Relaxed structures from a DFT study of Hf on C's site in C (Fd-3m)

They can include metastable forms and reference structures, such as a clean host or a free molecule. Learned potentials proposed many of the starting structures, and made any amorphous part.

A periodic cell (C127Hf, charge +2), relaxed in DD-RSH-CAM:
128
Lattice="7.1195 -7.1195 0 7.1195 0 7.1195 0 -7.1195 7.1195" pbc="T T T"
C 3.118 -2.229 1.327
C 4.847 -3.953 1.358
C 1.424 -0.52 1.404
C 6.472 -5.44 1.692
C 7.583 -8.475 2.242
C 3.984 -4.883 2.235
C 2.221 -3.116 2.222
C 5.777 -6.647 2.286
C 6.693 -7.563 3.135
C 8.472 -5.779 3.137
C 3.102 -4.001 3.117
C 1.333 -2.239 3.126
C 4.88 -2.217 3.104
C 3.117 -0.439 3.115
C 4.862 -5.76 3.154
C 6.66 -3.953 3.164
C 7.569 -10.238 4.006
C 5.792 -8.455 4.01
C 9.34 -8.454 4.002
C 4.01 -6.678 4.006
C 7.574 -6.669 4.017
C 2.226 -4.899 4.001
C 5.779 -4.884 4.029
C 3.997 -3.115 4.003
C 6.659 -2.277 4.84
C 4.846 -0.471 4.84
C 6.686 -9.346 4.898
C 4.906 -7.565 4.897
C 8.46 -7.565 4.898
C 3.137 -5.791 4.875
C 6.68 -5.784 4.903
C 10.244 -5.789 4.897
C 1.338 -3.996 4.883
C 4.885 -4.013 4.899
C 8.467 -4.01 4.897
C 3.102 -2.23 4.888
C 7.595 -12.001 5.771
C 5.79 -10.232 5.788
C 9.346 -10.233 5.786
C 4.015 -8.456 5.784
C 7.569 -8.453 5.787
C 11.103 -8.468 5.77
C 2.271 -6.673 5.759
C 5.79 -6.675 5.788
C 9.347 -6.675 5.785
C 4.009 -4.899 5.786
C 7.571 -4.899 5.786
C 5.778 -3.143 5.772
C 6.466 -0.81 6.328
C 1.52 -5.684 6.58
C 4.86 -2.269 6.648
C 6.69 -11.104 6.691
C 4.902 -9.342 6.676
C 8.462 -9.34 6.675
C 3.132 -7.568 6.671
C 6.681 -7.564 6.675
C 10.231 -7.57 6.67
C 4.902 -5.787 6.675
C 8.46 -5.787 6.675
C 12.001 -5.802 6.689
C 3.139 -3.986 6.679
C 6.679 -4.016 6.671
C 10.244 -4.01 6.677
C 8.472 -2.251 6.667
Hf 7.142 -13.711 7.47
C 12.894 -8.521 7.535
C 9.394 -11.986 7.561
C 5.745 -11.934 7.613
C 3.994 -10.221 7.563
C 7.575 -10.22 7.573
C 11.129 -10.238 7.565
C 2.242 -8.466 7.564
C 5.788 -8.45 7.564
C 9.349 -8.454 7.565
C 4.013 -6.675 7.563
C 7.569 -6.676 7.563
C 11.116 -6.678 7.565
C 5.79 -4.9 7.563
C 9.347 -4.898 7.563
C 7.574 -3.13 7.557
C 10.25 -9.338 8.45
C 12.018 -7.553 8.439
C 8.477 -11.097 8.459
C 6.678 -9.334 8.456
C 4.899 -7.563 8.451
C 8.461 -7.564 8.452
C 3.133 -5.782 8.456
C 6.681 -5.788 8.452
C 10.231 -5.783 8.457
C 4.906 -4.009 8.453
C 8.46 -4.011 8.452
C 6.692 -2.248 8.451
C 11.135 -12.015 9.344
C 9.365 -10.223 9.347
C 12.911 -10.243 9.343
C 7.571 -8.453 9.34
C 11.142 -8.456 9.343
C 3.998 -8.448 9.336
C 5.788 -6.676 9.338
C 9.349 -6.677 9.341
C 7.569 -4.9 9.34
C 9.36 -13.795 9.351
C 7.605 -11.937 9.422
C 5.773 -10.205 9.353
C 10.251 -11.124 10.235
C 8.469 -9.34 10.228
C 12.032 -9.346 10.233
C 6.678 -7.569 10.222
C 10.25 -7.562 10.226
C 4.902 -5.788 10.23
C 8.462 -5.787 10.227
C 6.686 -4.011 10.234
C 11.113 -13.795 11.108
C 9.36 -12.012 11.132
C 12.909 -12.02 11.121
C 7.585 -10.234 11.122
C 11.138 -10.236 11.124
C 5.773 -8.466 11.093
C 9.364 -8.459 11.113
C 7.575 -6.686 11.108
C 12.03 -11.129 12.017
C 10.251 -9.348 12.012
C 8.475 -7.571 11.987
C 6.69 -5.804 11.993
C 12.863 -13.846 12.821
C 7.603 -8.535 12.826
C 11.134 -12.015 12.903
C 9.36 -10.246 12.9

A periodic cell (C127Hf, charge +1, net moment 1 μB), relaxed in DD-RSH-CAM:
128
Lattice="7.1195 -7.1195 0 7.1195 0 7.1195 0 -7.1195 7.1195" pbc="T T T"
Hf 7.229 -6.861 0.637
C 4.863 -3.964 1.337
C 3.153 -2.256 1.324
C 1.595 -0.598 1.476
C 6.455 -5.444 1.612
C 3.987 -4.883 2.229
C 2.234 -3.124 2.221
C 7.615 -8.487 2.25
C 5.734 -6.621 2.291
C 6.695 -7.545 3.127
C 8.469 -5.783 3.126
C 3.109 -4.005 3.117
C 1.348 -2.247 3.132
C 4.896 -2.221 3.106
C 3.152 -0.439 3.139
C 4.854 -5.766 3.157
C 6.677 -3.959 3.156
C 7.571 -10.238 4.003
C 9.354 -8.455 4.009
C 5.793 -8.45 3.998
C 3.995 -6.673 4.014
C 7.576 -6.665 4.013
C 2.222 -4.899 4.004
C 5.78 -4.884 4.024
C 4.003 -3.116 4.002
C 6.678 -2.272 4.843
C 6.686 -9.34 4.888
C 4.904 -7.562 4.89
C 8.464 -7.564 4.896
C 3.119 -5.794 4.891
C 6.679 -5.78 4.899
C 10.247 -5.786 4.892
C 1.332 -3.999 4.884
C 4.887 -4.012 4.898
C 8.466 -4.007 4.891
C 3.109 -2.232 4.891
C 4.865 -0.452 4.85
C 7.575 -12.003 5.768
C 5.792 -10.227 5.778
C 9.342 -10.238 5.784
C 4.018 -8.454 5.777
C 7.57 -8.451 5.782
C 11.108 -8.463 5.768
C 2.238 -6.677 5.774
C 5.79 -6.674 5.783
C 9.349 -6.672 5.78
C 4.001 -4.902 5.787
C 7.572 -4.896 5.781
C 5.78 -3.138 5.769
C 6.464 -0.725 6.334
C 1.417 -5.716 6.603
C 6.684 -11.107 6.671
C 4.906 -9.342 6.668
C 8.46 -9.342 6.671
C 3.137 -7.571 6.668
C 6.682 -7.563 6.671
C 10.233 -7.567 6.665
C 4.901 -5.787 6.672
C 8.462 -5.785 6.67
C 12.019 -5.792 6.677
C 3.12 -4.004 6.678
C 6.68 -4.014 6.665
C 10.247 -4.008 6.67
C 4.855 -2.27 6.652
C 8.47 -2.243 6.666
C 12.856 -8.524 7.506
C 7.577 -3.128 7.55
C 9.358 -12.007 7.561
C 5.754 -11.946 7.578
C 4.012 -10.234 7.56
C 7.571 -10.225 7.564
C 11.116 -10.248 7.558
C 2.295 -8.499 7.568
C 5.792 -8.451 7.559
C 9.347 -8.453 7.559
C 4.016 -6.676 7.561
C 7.57 -6.674 7.559
C 11.117 -6.67 7.555
C 5.791 -4.898 7.559
C 9.35 -4.896 7.557
C 10.243 -9.342 8.446
C 4.906 -7.564 8.45
C 8.461 -7.564 8.448
C 12.003 -7.548 8.434
C 6.682 -5.786 8.448
C 4.904 -4.006 8.446
C 8.464 -4.011 8.449
C 6.695 -2.242 8.43
C 8.466 -11.107 8.456
C 6.681 -9.337 8.451
C 3.136 -5.784 8.454
C 10.233 -5.78 8.452
C 11.137 -12.012 9.338
C 5.782 -10.214 9.348
C 9.357 -10.226 9.34
C 12.912 -10.233 9.334
C 4.018 -8.456 9.341
C 7.571 -8.453 9.337
C 11.133 -8.453 9.337
C 5.792 -6.675 9.336
C 9.347 -6.675 9.337
C 7.57 -4.897 9.336
C 9.413 -13.804 9.38
C 7.577 -11.937 9.406
C 10.249 -11.122 10.228
C 8.466 -9.341 10.226
C 12.029 -9.339 10.224
C 6.681 -7.567 10.222
C 10.243 -7.561 10.227
C 4.906 -5.784 10.226
C 8.46 -5.786 10.227
C 6.686 -4.004 10.225
C 11.131 -13.794 11.118
C 9.359 -12.011 11.124
C 12.912 -12.013 11.112
C 7.576 -10.235 11.118
C 11.136 -10.232 11.117
C 5.783 -8.463 11.099
C 9.357 -8.456 11.111
C 7.571 -6.68 11.11
C 12.028 -11.122 12.007
C 10.248 -9.344 12.006
C 8.466 -7.572 11.992
C 6.685 -5.787 11.992
C 12.875 -13.813 12.831
C 7.578 -8.524 12.821
C 11.136 -12.013 12.898
C 9.359 -10.242 12.895

A periodic cell (C127Hf), relaxed in DD-RSH-CAM:
128
Lattice="7.1195 -7.1195 0 7.1195 0 7.1195 0 -7.1195 7.1195" pbc="T T T"
C 3.104 -2.228 1.343
C 4.848 -3.972 1.369
C 1.392 -0.507 1.41
C 6.458 -5.585 1.665
C 7.552 -8.46 2.246
C 2.207 -3.112 2.239
C 5.717 -6.663 2.323
C 3.976 -4.895 2.257
C 6.659 -7.567 3.15
C 8.444 -5.784 3.148
C 3.098 -4.001 3.129
C 1.313 -2.226 3.132
C 4.877 -2.223 3.129
C 3.104 -0.438 3.133
C 4.845 -5.798 3.178
C 6.671 -3.972 3.176
C 7.557 -10.228 4.014
C 5.775 -8.463 4.033
C 9.326 -8.452 4.018
C 3.994 -6.678 4.028
C 7.552 -6.677 4.032
C 2.225 -4.895 4.009
C 5.767 -4.895 4.041
C 3.99 -3.117 4.023
C 6.67 -9.351 4.919
C 4.889 -7.572 4.919
C 8.443 -7.567 4.916
C 3.146 -5.796 4.878
C 6.664 -5.789 4.921
C 10.226 -5.794 4.919
C 1.34 -3.975 4.88
C 4.887 -4.011 4.917
C 8.447 -4.014 4.919
C 6.671 -2.27 4.878
C 3.098 -2.223 4.907
C 4.848 -0.463 4.878
C 7.621 -11.968 5.754
C 5.78 -10.245 5.811
C 9.344 -10.223 5.8
C 4.003 -8.463 5.808
C 7.555 -8.458 5.808
C 11.095 -8.47 5.8
C 2.292 -6.662 5.752
C 5.777 -6.681 5.808
C 9.331 -6.681 5.808
C 4.01 -4.894 5.8
C 7.554 -4.903 5.808
C 5.767 -3.135 5.8
C 1.632 -5.595 6.5
C 6.459 -0.759 6.491
C 6.685 -11.117 6.714
C 4.889 -9.352 6.699
C 8.45 -9.344 6.695
C 3.122 -7.568 6.689
C 6.667 -7.57 6.697
C 10.218 -7.575 6.695
C 4.892 -5.789 6.695
C 8.445 -5.791 6.697
C 11.989 -5.808 6.715
C 3.146 -3.972 6.701
C 6.664 -4.016 6.694
C 10.226 -4.013 6.7
C 4.846 -2.271 6.703
C 8.444 -2.243 6.689
Hf 7.276 -13.536 7.322
C 5.719 -11.966 7.648
C 9.411 -11.966 7.568
C 3.982 -10.228 7.59
C 7.562 -10.23 7.593
C 11.114 -10.241 7.584
C 2.218 -8.461 7.583
C 5.776 -8.458 7.587
C 9.333 -8.46 7.588
C 12.837 -8.536 7.57
C 4.002 -6.678 7.583
C 7.554 -6.681 7.587
C 11.101 -6.688 7.594
C 5.777 -4.903 7.586
C 9.331 -4.902 7.587
C 7.551 -3.126 7.583
C 8.448 -11.123 8.476
C 10.226 -9.352 8.477
C 6.665 -9.344 8.48
C 4.887 -7.567 8.473
C 8.446 -7.571 8.476
C 11.996 -7.571 8.477
C 3.122 -5.783 8.474
C 6.667 -5.791 8.476
C 10.218 -5.789 8.481
C 4.889 -4.013 8.477
C 8.443 -4.01 8.473
C 6.659 -2.243 8.473
C 9.337 -13.798 9.366
C 7.539 -11.967 9.438
C 11.122 -12.021 9.369
C 5.768 -10.222 9.376
C 9.337 -10.239 9.369
C 12.895 -10.247 9.368
C 3.987 -8.453 9.358
C 7.556 -8.46 9.365
C 11.112 -8.464 9.37
C 5.776 -6.681 9.364
C 9.333 -6.683 9.366
C 7.555 -4.902 9.364
C 6.665 -7.574 10.249
C 8.45 -5.789 10.249
C 10.229 -11.133 10.259
C 8.447 -9.351 10.257
C 12.009 -9.354 10.259
C 10.226 -7.571 10.258
C 4.889 -5.793 10.257
C 6.67 -4.013 10.257
C 11.101 -13.803 11.134
C 7.552 -10.242 11.147
C 11.118 -10.244 11.15
C 5.768 -8.47 11.128
C 9.337 -8.464 11.145
C 7.562 -6.688 11.136
C 9.337 -12.022 11.152
C 12.899 -12.025 11.151
C 12.013 -11.137 12.043
C 10.229 -9.354 12.039
C 8.448 -7.57 12.029
C 6.685 -5.808 12.022
C 12.838 -13.861 12.872
C 11.117 -12.025 12.931
C 9.336 -10.248 12.927
C 7.54 -8.532 12.872

A periodic cell (C127Hf, charge -1, net moment 1 μB), relaxed in DD-RSH-CAM:
128
Lattice="7.1195 -7.1195 0 7.1195 0 7.1195 0 -7.1195 7.1195" pbc="T T T"
C 4.857 -3.968 1.328
C 3.148 -2.251 1.324
C 1.555 -0.631 1.516
C 6.447 -5.549 1.561
C 7.595 -8.485 2.249
C 3.988 -4.889 2.228
C 2.227 -3.121 2.224
C 5.731 -6.642 2.267
C 6.683 -7.554 3.11
C 4.86 -5.791 3.143
C 8.454 -5.79 3.111
C 3.11 -4.005 3.113
C 6.685 -3.975 3.141
C 1.327 -2.247 3.132
C 4.898 -2.222 3.111
C 3.148 -0.436 3.137
C 7.568 -10.234 4.002
C 5.787 -8.452 4
C 9.346 -8.456 4.007
C 4.003 -6.67 4.004
C 7.565 -6.673 4
C 2.227 -4.894 3.998
C 5.78 -4.891 4.011
C 4.003 -3.115 4.002
C 6.677 -9.344 4.891
C 4.9 -7.564 4.89
C 8.456 -7.564 4.892
C 3.148 -5.794 4.867
C 6.677 -5.784 4.892
C 10.235 -5.785 4.891
C 1.327 -3.983 4.873
C 4.899 -4.008 4.894
C 8.457 -4.005 4.892
C 6.685 -2.256 4.864
C 3.11 -2.225 4.892
C 4.859 -0.44 4.862
C 2.278 -6.65 5.746
C 7.595 -11.983 5.756
C 5.787 -10.234 5.785
C 9.347 -10.228 5.781
C 4.013 -8.454 5.783
C 7.565 -8.454 5.782
C 11.107 -8.461 5.777
C 5.789 -6.675 5.781
C 9.341 -6.674 5.782
C 4.017 -4.892 5.779
C 7.565 -4.896 5.782
C 5.779 -3.127 5.778
C 6.446 -0.684 6.443
C 1.558 -5.597 6.487
C 6.681 -11.12 6.683
C 4.899 -9.345 6.673
C 8.456 -9.343 6.672
C 3.135 -7.565 6.673
C 6.678 -7.565 6.671
C 10.228 -7.566 6.67
C 4.904 -5.785 6.671
C 8.455 -5.785 6.671
C 12.002 -5.789 6.68
C 3.149 -3.978 6.681
C 6.677 -4.008 6.671
C 10.235 -4.004 6.673
C 4.857 -2.262 6.677
C 8.456 -2.229 6.677
C 9.399 -11.973 7.538
C 12.846 -8.509 7.529
Hf 7.497 -13.791 7.559
C 5.727 -11.96 7.596
C 4.002 -10.231 7.567
C 7.565 -10.232 7.564
C 11.122 -10.238 7.557
C 2.279 -8.496 7.586
C 5.788 -8.454 7.562
C 9.341 -8.455 7.563
C 4.017 -6.675 7.562
C 7.565 -6.675 7.562
C 11.113 -6.675 7.562
C 5.788 -4.896 7.562
C 9.341 -4.895 7.562
C 7.565 -3.118 7.56
C 8.456 -11.121 8.447
C 12.003 -7.56 8.445
C 6.68 -2.229 8.442
C 6.677 -9.342 8.454
C 10.235 -9.346 8.451
C 4.904 -7.565 8.453
C 8.455 -7.565 8.453
C 3.135 -5.785 8.451
C 6.678 -5.785 8.453
C 10.228 -5.783 8.454
C 4.899 -4.005 8.452
C 8.456 -4.007 8.452
C 11.132 -12.015 9.342
C 5.779 -10.223 9.346
C 9.344 -10.234 9.341
C 12.907 -10.235 9.34
C 4.016 -8.457 9.345
C 7.565 -8.454 9.343
C 11.121 -8.454 9.34
C 5.788 -6.675 9.343
C 9.341 -6.675 9.343
C 7.565 -4.896 9.343
C 9.396 -13.819 9.378
C 7.542 -11.972 9.381
C 10.237 -11.126 10.231
C 8.456 -9.345 10.233
C 12.019 -9.343 10.23
C 6.677 -7.566 10.232
C 10.235 -7.564 10.233
C 4.9 -5.785 10.234
C 8.456 -5.785 10.233
C 6.677 -4.006 10.233
C 11.122 -13.799 11.121
C 9.343 -12.015 11.121
C 12.907 -12.017 11.124
C 7.56 -10.235 11.122
C 11.126 -10.235 11.122
C 5.78 -8.458 11.113
C 9.343 -8.454 11.123
C 7.565 -6.677 11.124
C 12.019 -11.127 12.014
C 10.238 -9.344 12.013
C 8.454 -7.559 12.014
C 6.683 -5.796 12.015
C 12.85 -13.827 12.857
C 11.121 -12.016 12.904
C 9.344 -10.236 12.903
C 7.542 -8.498 12.862

A periodic cell (C127Hf, charge -2, net moment 2 μB), relaxed in DD-RSH-CAM:
128
Lattice="7.1195 -7.1195 0 7.1195 0 7.1195 0 -7.1195 7.1195" pbc="T T T"
C 4.868 -3.975 1.323
C 3.146 -2.254 1.323
C 6.462 -5.574 1.546
C 1.555 -0.663 1.554
C 3.996 -4.891 2.227
C 2.228 -3.124 2.226
C 7.597 -8.501 2.27
C 5.74 -6.645 2.265
C 6.683 -7.558 3.115
C 4.867 -5.795 3.145
C 8.45 -5.791 3.116
C 3.115 -4.007 3.11
C 6.687 -3.976 3.143
C 1.326 -2.255 3.143
C 4.899 -2.223 3.11
C 3.147 -0.435 3.142
C 7.569 -10.234 4.002
C 5.783 -8.453 4.004
C 9.347 -8.458 4.013
C 4.004 -6.669 4.002
C 7.563 -6.675 4.003
C 2.228 -4.891 3.992
C 5.78 -4.892 4.012
C 4.006 -3.115 4.003
C 6.675 -9.345 4.893
C 4.895 -7.566 4.892
C 8.456 -7.565 4.895
C 3.147 -5.795 4.862
C 6.676 -5.784 4.894
C 10.235 -5.785 4.892
C 1.326 -3.975 4.862
C 4.899 -4.007 4.895
C 8.456 -4.004 4.891
C 6.687 -2.255 4.862
C 3.115 -2.223 4.895
C 4.866 -0.435 4.86
C 7.597 -11.969 5.735
C 2.267 -6.644 5.736
C 5.784 -10.234 5.785
C 9.347 -10.225 5.779
C 4.004 -8.454 5.784
C 7.563 -8.454 5.784
C 11.115 -8.459 5.778
C 5.784 -6.675 5.783
C 9.344 -6.675 5.784
C 4.013 -4.892 5.779
C 7.563 -4.895 5.783
C 5.78 -3.123 5.779
C 1.555 -5.568 6.452
C 6.461 -0.656 6.458
C 6.684 -11.125 6.679
C 4.894 -9.345 6.672
C 8.456 -9.343 6.672
C 3.117 -7.558 6.678
C 6.675 -7.565 6.672
C 10.235 -7.565 6.672
C 4.897 -5.785 6.672
C 8.456 -5.784 6.671
C 12.015 -5.793 6.679
C 3.146 -3.977 6.683
C 6.675 -4.006 6.672
C 10.236 -4.004 6.672
C 4.867 -2.256 6.682
C 8.45 -2.226 6.678
C 9.384 -11.972 7.532
C 12.861 -8.493 7.533
Hf 7.574 -13.793 7.561
C 5.742 -11.976 7.591
C 4.003 -10.235 7.568
C 7.563 -10.235 7.563
C 11.123 -10.234 7.556
C 2.265 -8.497 7.593
C 5.784 -8.454 7.562
C 9.343 -8.454 7.563
C 4.003 -6.675 7.562
C 7.563 -6.675 7.562
C 11.123 -6.675 7.562
C 5.784 -4.895 7.562
C 9.343 -4.896 7.562
C 7.564 -3.115 7.562
C 8.45 -11.123 8.446
C 12.015 -7.557 8.445
C 3.117 -5.791 8.446
C 6.684 -2.225 8.445
C 6.676 -9.344 8.453
C 10.236 -9.346 8.452
C 4.897 -7.565 8.452
C 8.456 -7.565 8.453
C 6.675 -5.785 8.452
C 10.235 -5.784 8.452
C 4.894 -4.004 8.453
C 8.456 -4.006 8.452
C 11.123 -12.015 9.341
C 5.78 -10.226 9.345
C 9.34 -10.234 9.34
C 12.904 -10.235 9.339
C 4.014 -8.458 9.346
C 7.563 -8.455 9.341
C 11.121 -8.452 9.339
C 5.784 -6.675 9.341
C 9.343 -6.675 9.341
C 7.563 -4.896 9.341
C 9.387 -13.825 9.388
C 7.536 -11.975 9.382
C 10.234 -11.126 10.23
C 8.456 -9.346 10.233
C 12.015 -9.343 10.23
C 6.676 -7.565 10.23
C 10.235 -7.565 10.232
C 4.895 -5.784 10.232
C 8.456 -5.784 10.23
C 6.675 -4.005 10.231
C 11.123 -13.8 11.122
C 9.341 -12.015 11.122
C 12.903 -12.016 11.12
C 7.559 -10.235 11.122
C 11.122 -10.234 11.122
C 5.78 -8.458 11.112
C 9.341 -8.454 11.121
C 7.564 -6.675 11.121
C 12.015 -11.126 12.014
C 10.233 -9.343 12.013
C 8.451 -7.559 12.009
C 6.683 -5.791 12.009
C 12.859 -13.824 12.859
C 11.121 -12.017 12.904
C 9.34 -10.235 12.904
C 7.536 -8.494 12.861

A periodic cell (C127Hf), relaxed in HSE06:
128
Lattice="7.1195 -7.1195 0 7.1195 0 7.1195 0 -7.1195 7.1195" pbc="T T T"
Hf 7.287 -6.907 0.694
C 4.845 -3.941 1.323
C 3.146 -2.242 1.324
C 6.461 -5.455 1.532
C 1.631 -0.616 1.522
C 3.975 -4.864 2.225
C 2.224 -3.111 2.225
C 7.622 -8.483 2.269
C 5.721 -6.59 2.27
C 6.683 -7.526 3.122
C 4.847 -5.752 3.147
C 8.448 -5.763 3.114
C 3.098 -3.99 3.118
C 6.67 -3.943 3.149
C 1.339 -2.239 3.144
C 4.886 -2.203 3.109
C 3.147 -0.418 3.147
C 7.558 -10.226 4.012
C 5.779 -8.428 3.995
C 9.344 -8.439 4.016
C 3.981 -6.649 4.012
C 7.561 -6.646 4.007
C 2.207 -4.881 4.008
C 5.767 -4.864 4.017
C 3.99 -3.098 4.003
C 6.67 -2.242 4.849
C 4.845 -0.417 4.847
C 6.669 -9.321 4.888
C 4.889 -7.54 4.888
C 8.449 -7.544 4.895
C 3.103 -5.776 4.893
C 6.665 -5.759 4.895
C 10.225 -5.762 4.888
C 1.313 -3.988 4.894
C 4.877 -3.99 4.896
C 8.447 -3.982 4.888
C 3.099 -2.213 4.896
C 7.552 -11.995 5.78
C 5.775 -10.207 5.776
C 9.327 -10.222 5.787
C 4.002 -8.432 5.776
C 7.555 -8.432 5.78
C 11.095 -8.439 5.769
C 2.217 -6.656 5.78
C 5.776 -6.653 5.78
C 9.333 -6.651 5.779
C 3.987 -4.88 5.786
C 7.556 -4.873 5.779
C 5.767 -3.111 5.77
C 6.462 -0.625 6.361
C 1.387 -5.713 6.617
C 6.659 -11.09 6.671
C 4.889 -9.32 6.666
C 8.444 -9.323 6.671
C 3.121 -7.551 6.67
C 6.667 -7.542 6.669
C 10.218 -7.544 6.665
C 4.887 -5.765 6.671
C 8.445 -5.763 6.668
C 11.998 -5.761 6.668
C 3.103 -3.988 6.682
C 6.665 -3.989 6.665
C 10.226 -3.982 6.667
C 4.848 -2.241 6.658
C 8.448 -2.209 6.668
C 12.841 -8.485 7.495
C 9.335 -11.994 7.561
C 5.718 -11.916 7.577
C 3.994 -10.212 7.56
C 7.552 -10.207 7.561
C 11.101 -10.225 7.555
C 2.291 -8.485 7.578
C 5.777 -8.431 7.557
C 9.332 -8.432 7.558
C 4.002 -6.655 7.561
C 7.555 -6.652 7.558
C 11.104 -6.646 7.551
C 5.776 -4.875 7.558
C 9.333 -4.873 7.557
C 7.562 -3.102 7.551
C 6.665 -9.317 8.45
C 10.226 -9.321 8.446
C 4.893 -7.544 8.45
C 8.445 -7.542 8.448
C 11.99 -7.526 8.431
C 6.667 -5.763 8.447
C 10.218 -5.759 8.449
C 4.888 -3.982 8.445
C 8.449 -3.989 8.449
C 6.683 -2.217 8.432
C 8.444 -11.091 8.455
C 3.121 -5.765 8.456
C 11.121 -11.99 9.337
C 5.768 -10.196 9.344
C 9.336 -10.206 9.338
C 12.898 -10.209 9.334
C 4.011 -8.439 9.345
C 7.555 -8.431 9.336
C 11.117 -8.428 9.334
C 5.777 -6.652 9.337
C 9.332 -6.652 9.338
C 7.555 -4.875 9.337
C 9.409 -13.791 9.391
C 7.539 -11.921 9.391
C 10.229 -11.099 10.225
C 8.447 -9.32 10.226
C 12.012 -9.316 10.221
C 6.665 -7.544 10.223
C 10.226 -7.54 10.227
C 4.889 -5.761 10.226
C 8.443 -5.766 10.229
C 6.669 -3.982 10.227
C 11.114 -13.774 11.117
C 9.337 -11.989 11.119
C 12.895 -11.99 11.112
C 7.553 -10.211 11.117
C 11.117 -10.209 11.114
C 5.768 -8.438 11.102
C 9.337 -8.432 11.112
C 7.552 -6.656 11.113
C 12.008 -11.099 12.005
C 10.229 -9.32 12.005
C 8.445 -7.549 11.997
C 6.659 -5.765 11.995
C 12.838 -13.789 12.823
C 7.54 -8.485 12.827
C 11.112 -11.989 12.895
C 9.337 -10.213 12.895

A periodic cell (C127Hf), relaxed in DD-RSH-CAM:
128
Lattice="7.1195 -7.1195 0 7.1195 0 7.1195 0 -7.1195 7.1195" pbc="T T T"
Hf 7.28 -6.913 0.698
C 4.845 -3.942 1.322
C 3.146 -2.241 1.324
C 6.462 -5.456 1.531
C 1.631 -0.617 1.523
C 3.976 -4.864 2.225
C 2.224 -3.11 2.225
C 7.621 -8.484 2.271
C 5.72 -6.59 2.272
C 6.684 -7.526 3.123
C 4.848 -5.752 3.147
C 8.448 -5.763 3.115
C 3.098 -3.99 3.118
C 6.671 -3.944 3.148
C 1.339 -2.239 3.145
C 4.887 -2.203 3.108
C 3.146 -0.418 3.147
C 7.558 -10.226 4.012
C 5.779 -8.428 3.995
C 9.344 -8.438 4.016
C 3.981 -6.649 4.012
C 7.562 -6.645 4.008
C 2.207 -4.881 4.007
C 5.768 -4.864 4.016
C 3.99 -3.098 4.003
C 6.671 -2.242 4.849
C 4.845 -0.416 4.847
C 6.669 -9.321 4.888
C 4.889 -7.54 4.888
C 8.45 -7.544 4.895
C 3.103 -5.776 4.894
C 6.666 -5.759 4.895
C 10.226 -5.761 4.887
C 1.313 -3.988 4.894
C 4.878 -3.991 4.896
C 8.447 -3.982 4.888
C 3.099 -2.213 4.896
C 7.552 -11.994 5.78
C 5.775 -10.206 5.776
C 9.326 -10.221 5.787
C 4.002 -8.432 5.776
C 7.555 -8.432 5.781
C 11.096 -8.439 5.769
C 2.216 -6.655 5.78
C 5.776 -6.652 5.781
C 9.333 -6.651 5.779
C 3.987 -4.881 5.786
C 7.556 -4.873 5.779
C 5.768 -3.11 5.769
C 6.461 -0.626 6.361
C 1.388 -5.71 6.619
C 6.659 -11.09 6.671
C 4.889 -9.32 6.667
C 8.443 -9.323 6.672
C 3.122 -7.551 6.671
C 6.667 -7.542 6.669
C 10.218 -7.544 6.665
C 4.888 -5.766 6.671
C 8.446 -5.763 6.668
C 11.997 -5.762 6.667
C 3.103 -3.987 6.682
C 6.666 -3.989 6.665
C 10.226 -3.982 6.667
C 4.847 -2.241 6.657
C 8.448 -2.209 6.668
C 12.839 -8.485 7.496
C 9.336 -11.993 7.561
C 5.717 -11.917 7.575
C 3.995 -10.212 7.56
C 7.552 -10.207 7.561
C 11.1 -10.225 7.554
C 2.291 -8.487 7.577
C 5.777 -8.431 7.558
C 9.331 -8.431 7.558
C 4.002 -6.655 7.561
C 7.555 -6.652 7.558
C 11.103 -6.645 7.551
C 5.776 -4.875 7.558
C 9.333 -4.873 7.557
C 7.562 -3.102 7.551
C 6.665 -9.317 8.45
C 10.226 -9.321 8.445
C 4.893 -7.544 8.45
C 8.445 -7.542 8.448
C 11.989 -7.526 8.431
C 6.667 -5.763 8.448
C 10.218 -5.759 8.449
C 4.889 -3.982 8.445
C 8.449 -3.989 8.449
C 6.683 -2.217 8.432
C 8.445 -11.09 8.455
C 3.122 -5.765 8.456
C 11.122 -11.989 9.337
C 5.768 -10.197 9.344
C 9.337 -10.206 9.337
C 12.899 -10.208 9.334
C 4.011 -8.439 9.345
C 7.555 -8.431 9.336
C 11.117 -8.428 9.334
C 5.777 -6.652 9.336
C 9.332 -6.652 9.337
C 7.555 -4.875 9.337
C 9.411 -13.791 9.392
C 7.54 -11.921 9.392
C 10.229 -11.099 10.225
C 8.448 -9.32 10.226
C 12.012 -9.315 10.221
C 6.665 -7.544 10.223
C 10.226 -7.54 10.226
C 4.889 -5.761 10.226
C 8.443 -5.766 10.228
C 6.669 -3.982 10.226
C 11.114 -13.774 11.117
C 9.337 -11.989 11.119
C 12.895 -11.99 11.112
C 7.553 -10.211 11.117
C 11.117 -10.209 11.114
C 5.767 -8.438 11.102
C 9.336 -8.431 11.112
C 7.552 -6.656 11.113
C 12.008 -11.099 12.005
C 10.229 -9.32 12.005
C 8.444 -7.549 11.997
C 6.659 -5.766 11.995
C 12.837 -13.79 12.821
C 7.539 -8.486 12.826
C 11.112 -11.989 12.895
C 9.337 -10.214 12.895
